Computed properties of HgZnSnSeS3 (P1)

HgZnSnSeS3 was built from HgZnSnS4 (I-4; itself made from HgAl2S4 by substitution) by replacing 25% of the S by Se in an ordered pattern.

PBEsol: plane-wave DFT (GPAW), gave the structure
HSE06: hybrid DFT (VASP), at the PBEsol geometry
PET-OMAD-S: machine-learned potential, relaxed for itself

Computing times, on virtual CPUs of a shared server
Method | k-points | One run
PBEsol (GPAW) | 6×6×6 | 4.2 min on 8 CPUs
HSE06 (VASP) | 3×3×3 | not given
PET-OMAD-S | n/a | under 1 s on 1 CPU
One run is the wall time to compute the 7-atom cell from scratch, at fixed geometry with those k-points, plus any analysis of its bands, orbitals and charges, which differs between methods.

Spin-orbit coupling is left out of the properties listed below, though the crystal holds Hg. The formation energy's elemental references include the S8 molecule.

Band gap (eV): PBEsol gives 1.03, HSE06 gives 2.07
Formation energy (eV/atom): PBEsol gives −0.430, PET-OMAD-S gives −0.417
Volume per atom (Å³): PBEsol gives 24.52, PET-OMAD-S gives 24.50
Bulk modulus (GPa): PET-OMAD-S gives 31
Harmonic-mean electron mass (m_e): PBEsol gives 0.150
Harmonic-mean hole mass (m_e): PBEsol gives 0.32

In PBEsol the gap is direct; the valence edge is mainly S p and Se p.

At 0 K, PET-OMAD-S finds no imaginary vibration in a supercell of 56 atoms.

The crystal is triclinic (P1). Its primitive cell in POSCAR format:
HgZnSnSeS3
1.0
-0.0557 5.3809 -4.0272
-0.0307 5.3768 4.0215
4.0088 -5.4115 0.0153
Se S Zn Sn Hg
1 3 1 1 1
Direct
0.1009 0.5671 0.9478
0.6166 0.1499 0.0248
0.411 0.3972 0.5406
0.8603 0.8786 0.4727
0.5071 0.4998 0.002
0.2514 0.7544 0.5079
0.0027 0.0029 0.0042

Zn has 3 S at 2.32 to 2.33 and 1 Se at 2.45 Å; Sn has 3 S at 2.42 and 1 Se at 2.54 Å; Hg has 3 S at 2.55 to 2.56 and 1 Se at 2.64 Å.